GeCdZn5Se7 (R3m)

GeCdZn5Se7 was modelled from MgCdZn5O7 (R3m; itself made from ZnO by substitution) by replacing O by Se, then replacing Mg by Ge.

How was it computed?
r2SCAN: meta-GGA DFT (our DFT code), gave the structure
HSE06: hybrid DFT (our DFT code), at the r2SCAN geometry
PBEsol: plane-wave DFT (our DFT code), relaxed for itself

Computing times, on virtual CPUs of a shared AMD EPYC server
Method | k-points | One run
r2SCAN (our DFT code) | 8×8×8 | 4 min on 6 CPUs
r2SCAN (VASP) | 8×8×8 | not given
PBEsol (our DFT code) | 8×8×8 | 3.8 min on 2 CPUs
TASK (VASP) | 8×8×8 | not given
HSE06 (our DFT code) | 8×8×8 | 3.4 min on 16 CPUs
One run is the wall time to compute the 14-atom cell from scratch, at fixed geometry with those k-points, plus any analysis of its bands, orbitals and charges, which differs between methods.

A machine-learned potential finds that this structure, once disturbed, distorts and gains at least 33 meV per atom.

Where are the atoms?
The crystal is trigonal, R3m (No. 160, hexagonal axes), with a = 4.050 Å, c = 72.715 Å. Its sites are Se 3a (0, 0, 0.6807), 3a (0, 0, 0.3920), 3a (0, 0, 0.1033), 3a (0, 0, 0.8147), 3a (0, 0, 0.5338), 3a (0, 0, 0.2580), 3a (0, 0, 0.9693); Ge 3a (0, 0, 0.5734); Zn 3a (0, 0, 0.0033), 3a (0, 0, 0.7147), 3a (0, 0, 0.4260), 3a (0, 0, 0.1374), 3a (0, 0, 0.2921); Cd 3a (0, 0, 0.8513).

What is known of its stability?
At 0 K, the machine-learned potential PET-OMat-S finds it unstable, with imaginary vibration at the zone centre (down to 35i cm⁻¹).

What does the calculation predict?
Property | r2SCAN | HSE06 | PBEsol
Band gap (eV) | 1.03 | 1.46 | 0.68
Formation energy (eV/atom) | −0.675 | n/a | −0.528
Volume per atom (Å³) | 24.60 | n/a | 24.12
Harmonic-mean electron mass (m_e) | n/a | n/a | 0.163
Harmonic-mean hole mass (m_e) | 0.47 | 0.46 | 0.40

In r2SCAN the gap is nearly direct; the valence edge is mainly Se p. The hybrid DD-r2SCANH in our DFT code has no result, as it needs a permittivity, and no sound one was reached.